Relaxed structures: Tl2Te5

In Tl2Te5, every Tl atom was replaced by B or In. Each began in the structure of Tl2Te5, and the atoms and the lattice relaxed within its symmetry.

Tl2Te5 (I4/m), relaxed in RPBE (GPAW):
{"group": "I4/m", "cell": {"a": 8.846, "c": 7.81}, "sites": [["Te", "2a", 0, 0, 0], ["Te", "8h", 0.1601, 0.6942, 0], ["Tl", "4d", 0, 0.5, 0.25]]}

Tl2Te5 (I4/m), relaxed in r2SCAN+rVV10 (VASP):
{"group": "I4/m", "cell": {"a": 8.101, "c": 7.487}, "sites": [["Te", "2a", 0, 0, 0], ["Te", "8h", 0.1851, 0.297, 0.5], ["Tl", "4d", 0, 0.5, 0.25]]}

Tl2Te5 (I4/m), relaxed in PBE (CP2K):
{"group": "I4/m", "cell": {"a": 8.38, "c": 7.688}, "sites": [["Te", "2a", 0, 0, 0], ["Te", "8h", 0.1882, 0.3099, 0.5], ["Tl", "4d", 0, 0.5, 0.25]]}

B2Te5 (I4/m), relaxed in RPBE (GPAW):
{"group": "I4/m", "cell": {"a": 8.302, "c": 6.22}, "sites": [["B", "4d", 0, 0.5, 0.25], ["Te", "2a", 0, 0, 0], ["Te", "8h", 0.1336, 0.6539, 0]]}

B2Te5 (I4/m), relaxed in r2SCAN+rVV10 (VASP):
{"group": "I4/m", "cell": {"a": 7.78, "c": 6.13}, "sites": [["B", "4d", 0, 0.5, 0.25], ["Te", "2a", 0, 0, 0], ["Te", "8h", 0.1449, 0.6621, 0.5]]}

B2Te5 (I4/m), relaxed in PBE (CP2K):
{"group": "I4/m", "cell": {"a": 8.049, "c": 6.196}, "sites": [["B", "4d", 0, 0.5, 0.25], ["Te", "2a", 0, 0, 0], ["Te", "8h", 0.1503, 0.3488, 0.5]]}

In2Te5 (I4/m), relaxed in PBE (CP2K):
{"group": "I4/m", "cell": {"a": 8.377, "c": 7.516}, "sites": [["In", "4d", 0, 0.5, 0.25], ["Te", "2a", 0, 0, 0], ["Te", "8h", 0.1824, 0.683, 0.5]]}
